Relaxed structures: TaVSe5

Biaxial strain was applied to TaVSe5 in the (001) plane. Positive strain is tensile. Indices refer to the conventional cell of the ordered crystal (Pm). The atoms and the rest of the lattice relaxed, so that the only stress is the imposed one.

TaVSe5 (Pm), relaxed in PBE+D3(BJ) (VASP):
{"group": "Pm", "cell": {"a": 6.401, "b": 3.765, "c": 8.471, "beta": 109.45}, "sites": [["Se", "1a", 0.3219, 0, 0.0909], ["Se", "1a", 0.4316, 0, 0.5217], ["Se", "1a", 0.7622, 0, 0.9187], ["Se", "1b", 0.0816, 0.5, 0.7209], ["Se", "1b", 0.8672, 0.5, 0.313], ["Ta", "1a", 0.3489, 0, 0.7704], ["V", "1a", 0.6866, 0, 0.1643]]}

TaVSe5 (Pm), -1% biaxial strain in the (001) plane, relaxed in PBE+D3(BJ) (VASP):
{"group": "Pm", "cell": {"a": 6.339, "b": 3.727, "c": 8.461, "beta": 108.87}, "sites": [["Se", "1a", 0.3177, 0, 0.0906], ["Se", "1a", 0.4378, 0, 0.5231], ["Se", "1a", 0.7637, 0, 0.919], ["Se", "1b", 0.0765, 0.5, 0.7188], ["Se", "1b", 0.8702, 0.5, 0.3136], ["Ta", "1a", 0.3488, 0, 0.7707], ["V", "1a", 0.6853, 0, 0.1642]]}

TaVSe5 (Pm), +1% biaxial strain in the (001) plane, relaxed in PBE+D3(BJ) (VASP):
{"group": "Pm", "cell": {"a": 6.461, "b": 3.802, "c": 8.497, "beta": 110.24}, "sites": [["Se", "1a", 0.3265, 0, 0.091], ["Se", "1a", 0.4239, 0, 0.5203], ["Se", "1a", 0.7607, 0, 0.9187], ["Se", "1b", 0.0858, 0.5, 0.7228], ["Se", "1b", 0.8656, 0.5, 0.3126], ["Ta", "1a", 0.3484, 0, 0.7699], ["V", "1a", 0.689, 0, 0.1645]]}

TaVSe5 (Pm), +2% biaxial strain in the (001) plane, relaxed in PBE+D3(BJ) (VASP):
{"group": "Pm", "cell": {"a": 6.522, "b": 3.84, "c": 8.521, "beta": 111.0}, "sites": [["Se", "1a", 0.3314, 0, 0.0914], ["Se", "1a", 0.4156, 0, 0.5186], ["Se", "1a", 0.7591, 0, 0.9187], ["Se", "1b", 0.0901, 0.5, 0.7248], ["Se", "1b", 0.8643, 0.5, 0.3122], ["Ta", "1a", 0.3479, 0, 0.7695], ["V", "1a", 0.6915, 0, 0.1649]]}

TaVSe5 (Pm), +2% biaxial strain in the (001) plane, other dimensions held, relaxed in PBE+D3(BJ) (VASP):
{"group": "Pm", "cell": {"a": 6.53, "b": 3.84, "c": 8.5, "beta": 109.94}, "sites": [["Se", "1a", 0.3291, 0, 0.0919], ["Se", "1a", 0.4231, 0, 0.5196], ["Se", "1a", 0.7579, 0, 0.9178], ["Se", "1b", 0.0943, 0.5, 0.7262], ["Se", "1b", 0.8581, 0.5, 0.3101], ["Ta", "1a", 0.3505, 0, 0.7702], ["V", "1a", 0.687, 0, 0.1642]]}
